Zr8Co2N (C2/m)

The starting structure is a calculated one from the Alexandria database (agm005914455).

VASP relaxed the cell in r2SCAN, with PBE PAW potentials (N, Co, Zr_sv), a 520 eV cutoff, Gaussian smearing of 0.1 eV. A copy was also relaxed with PBEsol (VASP) and the machine-learned potential SevenNet-0.

Computing times, on virtual CPUs of a shared Intel Xeon server
Method | k-points | One run
r2SCAN (VASP) | 10×4×10 | not given
r2SCAN (GPAW) | 10×4×10 | 93 min on 8 CPUs
PBEsol (VASP) | 10×4×10 | not given
MS1 (VASP) | 10×4×10 | not given
SevenNet-0 | n/a | under 1 s on 1 CPU
PBEsol+DMFT (w2dynamics) | 10×4×10 | not given
One run is the wall time to compute the 11-atom cell from scratch, at fixed geometry with those k-points, plus any analysis of its bands, orbitals and charges, which differs between methods. DMFT's k-points and times are for primitive cells, which can have fewer atoms, and one run covers its bands and all the iterations of its loop.

The properties listed below are for a state with no moment on Co. The density of states is a broadened average over interpolated bands, and can be 20% or more from the value at the Fermi level itself. The k-mesh alone can make changes of about 3% in the density of states, so its trend here is hardly resolved. A review of the runs doubts the density of states, as the average over energy may be far from the value at the Fermi level itself, and can even change the other way.

data_Zr8Co2N
_symmetry_space_group_name_H-M 'C2/m'
_symmetry_Int_Tables_number 12
_cell_length_a 16.029
_cell_length_b 3.294
_cell_length_c 7.91
_cell_angle_alpha 90
_cell_angle_beta 95.73
_cell_angle_gamma 90
loop_
_atom_site_label
_atom_site_fract_x
_atom_site_fract_y
_atom_site_fract_z
N1 0 0 0
Co1 0.3233 0 0.2545
Zr1 0.0915 0 0.5402
Zr2 0.852 0 0.0144
Zr3 0.2883 0 0.6659
Zr4 0.5146 0 0.1926

Property | r2SCAN | PBEsol | SevenNet-0
Formation energy (eV/atom) | −0.495 | −0.540 | −0.446
Volume per atom (Å³) | 18.89 | 18.24 | 18.95
Bulk modulus (GPa) | n/a | n/a | 107
Density of states within 0.4 eV of E_F (states/eV per atom) | 0.89 | 0.93 | n/a

It has no band gap in r2SCAN, and the states at the Fermi level are mainly Zr d and Co d. Dynamical mean-field theory (PBEsol+DMFT in w2dynamics; U = 8.1 eV and J = 0.88 eV on Co d; a static U of 6 eV on N p) describes the paramagnet at 600 K. Such results depend on U and J, and some true Mott insulators stay metals. The paramagnet is a Fermi liquid. It has a mass enhancement of 1.1 and no large unscreened d moment.

At 0 K, SevenNet-0 finds no imaginary vibration in a supercell of 44 atoms.